Computed properties of Mg2Ge3O8 (C2/m)

The starting structure is that of Mg2Ti3O8 (C2/m), with Ti replaced by Ge.

How was it computed?
We optimised the atoms and lattice with plane-wave r2SCAN in VASP, keeping the symmetry. For comparison we relaxed it with PBEsol (Quantum ESPRESSO) and the machine-learned potential MACE-MPA-0+D3(BJ).

Computing times, on virtual CPUs of a shared server
Method | k-points | One run
r2SCAN (VASP) | 5×5×6 | not given
r2SCAN (GPAW) | 5×5×6 | 5.3 min on 8 CPUs
PBEsol (Quantum ESPRESSO) | 5×5×6 | not given
MACE-MPA-0+D3(BJ) | n/a | 1 s on 1 CPU
One run is the wall time to compute the 13-atom cell from scratch, at fixed geometry with those k-points, plus any analysis of its bands, orbitals and charges, which differs between methods.

In PBEsol, the valence edge lies off the points of symmetry and was only roughly located, which at times puts the hole mass 10% or more off.

Where are the atoms?
The crystal is monoclinic (C2/m). Its primitive cell in extended XYZ format, in Å:
13
Lattice="4.9267 -2.8479 0.376 4.9267 2.8479 0.376 -1.406 0 4.6858" pbc="T T T"
O 3.744 0 0.772
O 4.703 0 4.666
O 8.686 0 1.279
O -0.239 0 4.159
O 5.533 -1.559 2.189
O 5.533 1.559 2.189
O 2.915 -1.559 3.249
O 2.915 1.559 3.249
Mg 6.171 0 3.355
Mg 2.276 0 2.083
Ge -0.703 0 2.343
Ge 4.927 1.366 0.376
Ge 4.927 -1.366 0.376

What does the calculation predict?
Band gap (eV): r2SCAN gives 4.09, PBEsol gives 3.30
Formation energy (eV/atom): r2SCAN gives −2.239, PBEsol gives −2.107, MACE-MPA-0+D3(BJ) gives −2.242
Volume per atom (Å³): r2SCAN gives 10.35, PBEsol gives 10.44, MACE-MPA-0+D3(BJ) gives 10.50
Bulk modulus (GPa): MACE-MPA-0+D3(BJ) gives 142
Harmonic-mean electron mass (m_e): r2SCAN gives 0.344, PBEsol gives 0.328
Harmonic-mean hole mass (m_e): PBEsol gives 2.70

In r2SCAN the gap is indirect; the valence edge is mainly O p; the conduction edge is mainly Ge s and O s.

What is known of its stability?
At 0 K, MACE-MPA-0+D3(BJ) finds no imaginary vibration in a supercell of 26 atoms.